Crystal record: Ga2Al2BSb5 (R3m)

Ga2Al2BSb5 was derived from Ga2Al2BAs5 (R3m; itself made from AlAs by substitution) by replacing As by Sb.

How was it computed?
We optimised the atoms and lattice with plane-wave r2SCAN in our DFT code, keeping the symmetry. For comparison we relaxed it with PBEsol (our DFT code).

Computing times, on virtual CPUs of a shared AMD EPYC server
Method | k-points | One run
r2SCAN (our DFT code) | 9×9×9 | 2.1 min on 2 CPUs
PBEsol (our DFT code) | 9×9×9 | 2.2 min on 1 CPU
TASK (VASP) | 9×9×9 | not given
MS2 (VASP) | 9×9×9 | not given
HSE06 (our DFT code) | 9×9×9 | 2 min on 16 CPUs
One run is the wall time to compute the 10-atom cell from scratch, at fixed geometry with those k-points, plus any analysis of its bands, orbitals and charges, which differs between methods.

The hardness isn't simulated, but is estimated as 0.151 times the shear modulus, by Teter's empirical rule. In tests on known covalent crystals, that was typically within 20% of the measured hardness, and at times 50% off. It leaves out the hardening of real samples by alloying, dopants and other defects.

What does the calculation predict?
Property | r2SCAN | PBEsol
Formation energy (eV/atom) | −0.026 | 0.086
Volume per atom (Å³) | 27.00 | 26.64
Bulk modulus (GPa) | n/a | 58
Vickers hardness estimate (GPa) | n/a | 4.9

It has no band gap in r2SCAN, and the states at the Fermi level are mainly Sb p.

What is known of its stability?
At 0 K, PBEsol finds no imaginary vibration at the zone centre.

Where are the atoms?
The crystal is trigonal (R3m). Its primitive cell in JSON:
{"lattice_angstrom": [[2.1177, 3.6679, 0.0], [-2.1177, 3.6679, 0.0], [0.0, -2.4453, 17.38]], "species": ["B", "Al", "Al", "Ga", "Ga", "Sb", "Sb", "Sb", "Sb", "Sb"], "fractional": [[0.4014, 0.4014, 0.2043], [0.0035, 0.0035, 0.0105], [0.1987, 0.1987, 0.596], [0.6012, 0.6012, 0.8036], [0.7963, 0.7963, 0.389], [0.6519, 0.6519, 0.9557], [0.2498, 0.2498, 0.7495], [0.847, 0.847, 0.5411], [0.4452, 0.4452, 0.3355], [0.0549, 0.0549, 0.1648]]}